Relaxed structures: BaCoNiP2

Films of BaCoNiP2 with (100) faces were cut to different thicknesses. Each has the bulk's composition, and bare surfaces. The in-plane lattice was held at the bulk's, and all atoms relaxed.

BaCoNiP2 (I-4m2), relaxed in r2SCAN:
{"group": "I-4m2", "cell": {"a": 3.839, "c": 12.278}, "sites": [["Ba", "2a", 0, 0, 0], ["Co", "2d", 0, 0.5, 0.75], ["Ni", "2c", 0, 0.5, 0.25], ["P", "4e", 0, 0, 0.3396]]}

BaCoNiP2 (I-4m2), relaxed in PBEsol:
{"group": "I-4m2", "cell": {"a": 3.79, "c": 12.116}, "sites": [["Ba", "2a", 0, 0, 0], ["Co", "2d", 0, 0.5, 0.75], ["Ni", "2c", 0, 0.5, 0.25], ["P", "4e", 0, 0, 0.3431]]}

The (100) surface of BaCoNiP2 (I-4m2), 3.8 Å film, relaxed in r2SCAN:
10
Lattice="12.278 0 0 0 3.8384 0 0 0 14.8922" pbc="T T F"
P 9.875 1.919 5.706
Ni 9.217 0 6.242
P 2.572 1.919 6.504
Co 3.045 0 7.175
Ba 12.126 0 7.279
Ba 5.987 1.919 7.613
Co 9.184 1.919 7.717
P 8.711 0 8.388
Ni 3.078 1.919 8.65
P 3.736 0 9.187

The (100) surface of BaCoNiP2 (I-4m2), 3.8 Å film, relaxed in PBEsol:
10
Lattice="12.1162 0 0 0 3.7899 0 0 0 14.8922" pbc="T T F"
P 9.879 1.895 5.753
Ni 9.078 0 6.244
P 2.388 1.895 6.534
Co 3.035 0 7.15
Ba 11.969 0 7.356
Ba 5.911 1.895 7.536
Co 9.094 1.895 7.742
P 8.446 0 8.358
Ni 3.02 1.895 8.648
P 3.821 0 9.139

The (100) surface of BaCoNiP2 (I-4m2), 5.7 Å film, relaxed in r2SCAN:
15
Lattice="12.278 0 0 0 3.8384 0 0 0 16.7844" pbc="T T F"
P 2.513 1.919 6.22
Ba 5.963 1.919 6.309
P 10.081 1.919 6.541
Co 3.143 0 6.704
Ni 9.173 0 6.775
P 4.387 0 8.392
P 7.778 0 8.392
Ba 12.221 0 8.392
Ni 3.211 1.919 8.392
Co 8.882 1.919 8.392
Ni 9.173 0 10.01
Co 3.143 0 10.08
P 10.081 1.919 10.243
Ba 5.963 1.919 10.476
P 2.513 1.919 10.565

The (100) surface of BaCoNiP2 (I-4m2), 5.7 Å film, relaxed in PBEsol:
15
Lattice="12.1162 0 0 0 3.7899 0 0 0 16.7844" pbc="T T F"
P 2.448 1.895 6.244
Ba 5.869 1.895 6.288
P 9.981 1.895 6.592
Co 3.154 0 6.702
Ni 9.022 0 6.787
P 4.397 0 8.392
P 7.602 0 8.392
Ba 12.063 0 8.392
Ni 3.205 1.895 8.392
Co 8.713 1.895 8.392
Ni 9.022 0 9.997
Co 3.154 0 10.082
P 9.981 1.895 10.193
P 2.448 1.895 10.541
Ba 5.869 1.895 10.496

The (100) surface of BaCoNiP2 (I-4m2), 7.6 Å film, relaxed in r2SCAN:
20
Lattice="12.278 0 0 0 3.8384 0 0 0 18.6766" pbc="T T F"
P 2.666 1.919 6.302
P 9.851 1.919 6.357
Ba 6.029 1.919 6.53
Ni 9.022 0 6.771
Co 3.322 0 6.892
Ba 0.017 0 7.639
Co 8.975 1.919 8.404
P 7.825 0 8.543
Ni 3.184 1.919 8.548
P 4.359 0 8.722
P 10.498 1.919 9.954
Ni 9.323 0 10.129
P 1.686 1.919 10.134
Co 2.836 0 10.273
Ba 6.156 1.919 11.038
Co 9.461 1.919 11.785
Ni 2.883 1.919 11.905
Ba 12.168 0 12.147
P 3.712 0 12.319
P 8.805 0 12.375

The (100) surface of BaCoNiP2 (I-4m2), 7.6 Å film, relaxed in PBEsol:
20
Lattice="12.1162 0 0 0 3.7899 0 0 0 18.6766" pbc="T T F"
P 2.608 1.895 6.333
P 9.737 1.895 6.39
Ba 5.943 1.895 6.543
Ni 8.869 0 6.794
Co 3.316 0 6.908
Ba 0.016 0 7.652
Co 8.839 1.895 8.424
P 7.68 0 8.575
Ni 3.162 1.895 8.557
P 4.353 0 8.75
P 10.411 1.895 9.927
Ni 9.22 0 10.12
P 1.622 1.895 10.102
Co 2.781 0 10.253
Ba 6.074 1.895 11.025
Co 9.374 1.895 11.768
Ni 2.811 1.895 11.883
Ba 12.001 0 12.133
P 3.679 0 12.287
P 8.666 0 12.344
